Relaxed structures: Sr4SbAs

In Sr4SbAs, every Sb atom was replaced by P, Sn or Bi. Each began in the structure of Sr4SbAs, and the atoms and the lattice relaxed within its symmetry.

Sr4SbAs (Cmcm), relaxed in LDA (VASP):
{"group": "Cmcm", "cell": {"a": 6.764, "b": 17.023, "c": 6.794}, "sites": [["As", "4c", 0, 0.3805, 0.25], ["Sb", "4c", 0, 0.1129, 0.25], ["Sr", "4c", 0, 0.075, 0.75], ["Sr", "4c", 0, 0.4346, 0.75], ["Sr", "8d", 0.25, 0.25, 0]]}

Sr4SbAs (Cmcm), relaxed in r2SCAN+SOC (our DFT code):
{"group": "Cmcm", "cell": {"a": 6.992, "b": 17.339, "c": 7.014}, "sites": [["As", "4c", 0, 0.1188, 0.25], ["Sb", "4c", 0, 0.3872, 0.25], ["Sr", "4c", 0, 0.0657, 0.75], ["Sr", "4c", 0, 0.4249, 0.75], ["Sr", "8d", 0.25, 0.25, 0]]}

Sr4SbAs (Cmcm), relaxed in OFR2 (VASP):
{"group": "Cmcm", "cell": {"a": 6.907, "b": 17.193, "c": 6.928}, "sites": [["As", "4c", 0, 0.1191, 0.25], ["Sb", "4c", 0, 0.3869, 0.25], ["Sr", "4c", 0, 0.0654, 0.75], ["Sr", "4c", 0, 0.4255, 0.75], ["Sr", "8d", 0.25, 0.25, 0]]}

Sr4SbAs (Cmcm), relaxed in PBEsol0 (our DFT code):
{"group": "Cmcm", "cell": {"a": 6.898, "b": 17.183, "c": 6.918}, "sites": [["As", "4c", 0, 0.1191, 0.25], ["Sb", "4c", 0, 0.3869, 0.25], ["Sr", "4c", 0, 0.0659, 0.75], ["Sr", "4c", 0, 0.4251, 0.75], ["Sr", "8d", 0.25, 0.25, 0]]}

Sr4SbAs (Cmcm), relaxed in HSE06 (our DFT code):
{"group": "Cmcm", "cell": {"a": 7.005, "b": 17.324, "c": 7.027}, "sites": [["As", "4c", 0, 0.1189, 0.25], ["Sb", "4c", 0, 0.387, 0.25], ["Sr", "4c", 0, 0.0657, 0.75], ["Sr", "4c", 0, 0.4251, 0.75], ["Sr", "8d", 0.25, 0.25, 0]]}

Sr4AsP (Cmcm), relaxed in PBEsol (our DFT code):
{"group": "Cmcm", "cell": {"a": 6.664, "b": 16.52, "c": 6.673}, "sites": [["As", "4c", 0, 0.1161, 0.25], ["P", "4c", 0, 0.3812, 0.25], ["Sr", "4c", 0, 0.0696, 0.75], ["Sr", "4c", 0, 0.4341, 0.75], ["Sr", "8d", 0.25, 0.25, 0]]}

Sr4AsP (Cmcm), relaxed in LDA (VASP):
{"group": "Cmcm", "cell": {"a": 6.57, "b": 16.384, "c": 6.579}, "sites": [["As", "4c", 0, 0.3841, 0.25], ["P", "4c", 0, 0.1185, 0.25], ["Sr", "4c", 0, 0.0662, 0.75], ["Sr", "4c", 0, 0.4302, 0.75], ["Sr", "8d", 0.25, 0.25, 0]]}

Sr4AsP (Cmcm), relaxed in r2SCAN+SOC (our DFT code):
{"group": "Cmcm", "cell": {"a": 6.782, "b": 16.689, "c": 6.785}, "sites": [["As", "4c", 0, 0.1154, 0.25], ["P", "4c", 0, 0.3823, 0.25], ["Sr", "4c", 0, 0.07, 0.75], ["Sr", "4c", 0, 0.4335, 0.75], ["Sr", "8d", 0.25, 0.25, 0]]}

Sr4AsP (Cmcm), relaxed in OFR2 (VASP):
{"group": "Cmcm", "cell": {"a": 6.705, "b": 16.566, "c": 6.708}, "sites": [["As", "4c", 0, 0.1159, 0.25], ["P", "4c", 0, 0.3818, 0.25], ["Sr", "4c", 0, 0.0695, 0.75], ["Sr", "4c", 0, 0.4338, 0.75], ["Sr", "8d", 0.25, 0.25, 0]]}

Sr4AsP (Cmcm), relaxed in PBEsol0 (our DFT code):
{"group": "Cmcm", "cell": {"a": 6.707, "b": 16.538, "c": 6.711}, "sites": [["As", "4c", 0, 0.1155, 0.25], ["P", "4c", 0, 0.3821, 0.25], ["Sr", "4c", 0, 0.0702, 0.75], ["Sr", "4c", 0, 0.4333, 0.75], ["Sr", "8d", 0.25, 0.25, 0]]}

Sr4AsP (Cmcm), relaxed in HSE06 (our DFT code):
{"group": "Cmcm", "cell": {"a": 6.796, "b": 16.675, "c": 6.8}, "sites": [["As", "4c", 0, 0.3844, 0.25], ["P", "4c", 0, 0.118, 0.25], ["Sr", "4c", 0, 0.0662, 0.75], ["Sr", "4c", 0, 0.4301, 0.75], ["Sr", "8d", 0.25, 0.25, 0]]}

Sr4SnAs (Cmcm), relaxed in PBEsol (our DFT code):
{"group": "Cmcm", "cell": {"a": 6.879, "b": 17.353, "c": 6.928}, "sites": [["As", "4c", 0, 0.1219, 0.25], ["Sn", "4c", 0, 0.3834, 0.25], ["Sr", "4c", 0, 0.0627, 0.75], ["Sr", "4c", 0, 0.4281, 0.75], ["Sr", "8d", 0.25, 0.25, 0]]}

Sr4SnAs (Cmcm), relaxed in LDA (VASP):
{"group": "Cmcm", "cell": {"a": 6.782, "b": 17.179, "c": 6.832}, "sites": [["As", "4c", 0, 0.1216, 0.25], ["Sn", "4c", 0, 0.3839, 0.25], ["Sr", "4c", 0, 0.0629, 0.75], ["Sr", "4c", 0, 0.4276, 0.75], ["Sr", "8d", 0.25, 0.25, 0]]}

Sr4SnAs (Cmcm), relaxed in r2SCAN+SOC (our DFT code):
{"group": "Cmcm", "cell": {"a": 6.977, "b": 17.547, "c": 7.03}, "sites": [["As", "4c", 0, 0.1217, 0.25], ["Sn", "4c", 0, 0.3831, 0.25], ["Sr", "4c", 0, 0.0622, 0.75], ["Sr", "4c", 0, 0.4287, 0.75], ["Sr", "8d", 0.25, 0.25, 0]]}

Sr4SnAs (Cmcm), relaxed in OFR2 (VASP):
{"group": "Cmcm", "cell": {"a": 6.896, "b": 17.388, "c": 6.95}, "sites": [["As", "4c", 0, 0.3783, 0.25], ["Sn", "4c", 0, 0.1168, 0.25], ["Sr", "4c", 0, 0.0714, 0.75], ["Sr", "4c", 0, 0.4376, 0.75], ["Sr", "8d", 0.25, 0.25, 0]]}

Sr4SnAs (Cmcm), relaxed in PBEsol0 (our DFT code):
{"group": "Cmcm", "cell": {"a": 6.894, "b": 17.394, "c": 6.941}, "sites": [["As", "4c", 0, 0.1223, 0.25], ["Sn", "4c", 0, 0.3825, 0.25], ["Sr", "4c", 0, 0.0623, 0.75], ["Sr", "4c", 0, 0.4292, 0.75], ["Sr", "8d", 0.25, 0.25, 0]]}

Sr4SnAs (Cmcm), relaxed in HSE06 (our DFT code):
{"group": "Cmcm", "cell": {"a": 6.998, "b": 17.559, "c": 7.043}, "sites": [["As", "4c", 0, 0.1222, 0.25], ["Sn", "4c", 0, 0.3824, 0.25], ["Sr", "4c", 0, 0.0619, 0.75], ["Sr", "4c", 0, 0.4293, 0.75], ["Sr", "8d", 0.25, 0.25, 0]]}

Sr4BiAs (Cmcm), relaxed in PBEsol (our DFT code):
{"group": "Cmcm", "cell": {"a": 6.93, "b": 17.302, "c": 6.966}, "sites": [["As", "4c", 0, 0.3797, 0.25], ["Bi", "4c", 0, 0.1116, 0.25], ["Sr", "4c", 0, 0.0765, 0.75], ["Sr", "4c", 0, 0.4359, 0.75], ["Sr", "8d", 0.25, 0.25, 0]]}

Sr4BiAs (Cmcm), relaxed in LDA (VASP):
{"group": "Cmcm", "cell": {"a": 6.821, "b": 17.155, "c": 6.862}, "sites": [["As", "4c", 0, 0.1204, 0.25], ["Bi", "4c", 0, 0.3887, 0.25], ["Sr", "4c", 0, 0.0642, 0.75], ["Sr", "4c", 0, 0.4232, 0.75], ["Sr", "8d", 0.25, 0.25, 0]]}

Sr4BiAs (Cmcm), relaxed in r2SCAN+SOC (our DFT code):
{"group": "Cmcm", "cell": {"a": 7.057, "b": 17.438, "c": 7.088}, "sites": [["As", "4c", 0, 0.1196, 0.25], ["Bi", "4c", 0, 0.3884, 0.25], ["Sr", "4c", 0, 0.0645, 0.75], ["Sr", "4c", 0, 0.4234, 0.75], ["Sr", "8d", 0.25, 0.25, 0]]}

Sr4BiAs (Cmcm), relaxed in OFR2 (VASP):
{"group": "Cmcm", "cell": {"a": 6.956, "b": 17.311, "c": 6.99}, "sites": [["As", "4c", 0, 0.1198, 0.25], ["Bi", "4c", 0, 0.3883, 0.25], ["Sr", "4c", 0, 0.0642, 0.75], ["Sr", "4c", 0, 0.4238, 0.75], ["Sr", "8d", 0.25, 0.25, 0]]}

Sr4BiAs (Cmcm), relaxed in PBEsol0 (our DFT code):
{"group": "Cmcm", "cell": {"a": 6.95, "b": 17.299, "c": 6.984}, "sites": [["As", "4c", 0, 0.1199, 0.25], ["Bi", "4c", 0, 0.3882, 0.25], ["Sr", "4c", 0, 0.0647, 0.75], ["Sr", "4c", 0, 0.4235, 0.75], ["Sr", "8d", 0.25, 0.25, 0]]}

Sr4BiAs (Cmcm), relaxed in HSE06 (our DFT code):
{"group": "Cmcm", "cell": {"a": 7.066, "b": 17.444, "c": 7.098}, "sites": [["As", "4c", 0, 0.1197, 0.25], ["Bi", "4c", 0, 0.3883, 0.25], ["Sr", "4c", 0, 0.0645, 0.75], ["Sr", "4c", 0, 0.4234, 0.75], ["Sr", "8d", 0.25, 0.25, 0]]}
